GdAgTe2 (P-421m)

This crystal was derived from TbAgTe2 (P-421m) by replacing Tb by Gd.

Method
PBEsol: plane-wave DFT (our DFT code), gave the structure
HSE06: hybrid DFT (our DFT code), relaxed for itself

Computing times, on virtual CPUs of a shared AMD EPYC server
Method | k-points | One run
PBEsol (our DFT code) | 4×4×3 | 90 s on 12 CPUs
MS0 (VASP) | 4×4×3 | not given
r2SCAN (VASP) | 4×4×3 | not given
r2SCANh (our DFT code) | 3×3×2 | 4.4 min on 16 CPUs
HSE06 (our DFT code) | 3×3×2 | 4.8 min on 16 CPUs
HSE06 (VASP) | 2×2×2 | not given
One run is the wall time to compute the 16-atom cell from scratch, at fixed geometry with those k-points, plus any analysis of its bands, orbitals and charges, which differs between methods. Semilocal runs correct the energies, forces and stresses of r2SCANh (our DFT code) and HSE06 (our DFT code) for a coarse k-mesh, and a single run's time leaves them out.

Spin-orbit coupling is left out of the properties listed below, though the crystal holds Te. PBEsol: Without U the 4f levels lie too near the Fermi level. HSE06: An open 4f shell can settle in one of several states, which need not be the lowest. The HSE06 k-mesh is coarse, which can put its gap about 0.05 eV off. Bulk GdAgTe2 was computed with one antiparallel order, which can lower its symmetry. At its relaxed geometry under PBEsol, the parallel order ends within 15 meV per magnetic atom, so the true order is left open.

Structure
The crystal is tetragonal (P-421m). Its 16-atom cell in POSCAR format:
GdAgTe2
1.0
6.9766 0 0
0 6.9766 0
0 0 9.4348
Ag Te Gd
4 8 4
Direct
0 0 0
0.5 0.5 0
0 0 0.5
0.5 0.5 0.5
0.2977 0.2023 0.3523
0.2023 0.7023 0.1477
0.7023 0.7977 0.3523
0.7977 0.2977 0.1477
0.2977 0.2023 0.8523
0.2023 0.7023 0.6477
0.7023 0.7977 0.8523
0.7977 0.2977 0.6477
0.5 0 0.0933
0 0.5 0.4067
0.5 0 0.5933
0 0.5 0.9067

Properties
Property | Method and value
Band gap (eV) | PBEsol gives 0.72, HSE06 gives 1.57
Formation energy (eV/atom) | PBEsol gives −0.916, HSE06 gives −1.104
Volume per atom (Å³) | PBEsol gives 28.70, HSE06 gives 30.57
Harmonic-mean hole mass (m_e) | HSE06 gives 0.42

In PBEsol the gap is direct; the valence edge is mainly Te p; the conduction edge is mainly Gd f. r2SCAN in our DFT code has no result, as it didn't converge within the allowed steps.

Stability
At 0 K, PBEsol finds no imaginary vibration at the zone centre.